Relaxed structures: YCuSi3

Films of YCuSi3 were cut with (100) or (110) faces. Each has the bulk's composition, and bare surfaces. Indices refer to the conventional cell of the ordered crystal (P2/m). The in-plane lattice was held at the bulk's, and all atoms relaxed.

YCuSi3 (P2/m), relaxed in PBEsol (GPAW):
{"group": "P2/m", "cell": {"a": 4.043, "b": 3.945, "c": 10.616, "beta": 100.77}, "sites": [["Cu", "2n", 0.3522, 0.5, 0.776], ["Si", "2m", 0.4843, 0, 0.1086], ["Si", "2n", 0.0808, 0.5, 0.1114], ["Si", "2n", 0.2801, 0.5, 0.5578], ["Y", "2m", 0.1666, 0, 0.3384]]}

The (100) surface of YCuSi3 (P2/m), 7.9 Å film, relaxed in r2SCAN (VASP):
20
Lattice="3.9786 0 0 0 10.6369 0 0 0 20.2898" pbc="T T F"
Si 1.989 1.268 6.433
Y 0 3.415 6.907
Si 1.989 5.548 7.225
Cu 1.989 7.811 7.604
Si 0 0.641 7.753
Si 0 9.021 8.168
Cu 1.989 1.815 8.774
Si 1.989 4.108 9.059
Y 0 6.371 9.364
Si 1.989 8.79 9.737
Si 1.989 0.329 10.553
Y 0 2.749 10.926
Si 1.989 5.012 11.231
Cu 1.989 7.305 11.516
Si 0 0.098 12.122
Si 0 8.479 12.537
Cu 1.989 1.309 12.686
Si 1.989 3.571 13.065
Y 0 5.705 13.383
Si 1.989 7.851 13.856

The (100) surface of YCuSi3 (P2/m), 7.9 Å film, relaxed in PBEsol (GPAW):
20
Lattice="3.9454 0 0 0 10.6157 0 0 0 20.2898" pbc="T T F"
Si 1.973 1.244 6.477
Y 0 3.388 6.945
Si 1.973 5.537 7.212
Cu 1.973 7.799 7.595
Si 0 0.687 7.912
Si 0 9.014 8.162
Cu 1.973 1.838 8.798
Si 1.973 4.114 9.059
Y 0 6.363 9.367
Si 1.973 8.761 9.746
Si 1.973 0.341 10.544
Y 0 2.739 10.922
Si 1.973 4.987 11.231
Cu 1.973 7.264 11.492
Si 0 0.088 12.128
Si 0 8.415 12.377
Cu 1.973 1.302 12.695
Si 1.973 3.565 13.077
Y 0 5.714 13.344
Si 1.973 7.858 13.813

The (110) surface of YCuSi3 (P2/m), 8.4 Å film, relaxed in r2SCAN (VASP):
30
Lattice="10.6369 0.0039 0 -0.7565 5.6468 0 0 0 20.5673" pbc="T T F"
Si 5.687 2.203 6.673
Cu 7.942 2.367 6.657
Y 6.423 5.023 6.671
Si 9.537 0.923 7.346
Si 9.089 4.199 7.377
Si 1.085 1.674 7.644
Si 0.743 4.007 7.714
Si 4.952 0.517 8.101
Cu 2.726 0.198 8.209
Y 3.489 3.177 8.377
Cu 8.05 5.312 9.3
Y 7.17 2.295 9.424
Si 5.746 5.023 9.536
Si 1.54 1.371 10.092
Si 1.118 4.554 10.161
Si 9.522 3.879 10.407
Si 9.856 1.415 10.475
Si 4.894 3.409 11.032
Y 4.227 0.491 11.143
Cu 2.59 3.121 11.267
Y 7.151 5.255 12.19
Cu 8.67 2.588 12.358
Si 6.445 2.269 12.466
Si 10.311 1.112 12.923
Si 9.897 4.425 12.854
Si 1.86 1.863 13.221
Si 1.551 4.234 13.191
Cu 3.455 0.419 13.91
Si 5.709 0.583 13.894
Y 4.217 3.409 13.897

The (110) surface of YCuSi3 (P2/m), 8.4 Å film, relaxed in PBEsol (GPAW):
30
Lattice="10.6157 0.0012 0 -0.7564 5.5984 0 0 0 20.5673" pbc="T T F"
Cu 7.883 2.35 6.641
Si 5.632 2.232 6.695
Y 6.399 5.007 6.704
Si 9.497 0.953 7.373
Si 9.045 4.145 7.398
Si 1.094 1.649 7.646
Si 0.718 3.978 7.792
Si 4.934 0.527 8.117
Cu 2.722 0.202 8.289
Y 3.465 3.167 8.426
Cu 7.998 5.267 9.278
Y 7.14 2.275 9.427
Si 5.721 4.983 9.533
Si 1.544 1.386 10.133
Si 1.124 4.52 10.248
Si 9.492 3.837 10.319
Si 9.829 1.373 10.435
Si 4.895 3.374 11.034
Y 4.233 0.484 11.14
Cu 2.619 3.09 11.289
Y 7.151 5.19 12.142
Cu 8.651 2.557 12.278
Si 6.439 2.232 12.45
Si 9.898 4.379 12.775
Si 10.279 1.11 12.922
Si 1.876 1.806 13.194
Si 1.572 4.212 13.169
Cu 3.49 0.409 13.926
Si 5.741 0.527 13.873
Y 4.217 3.35 13.863
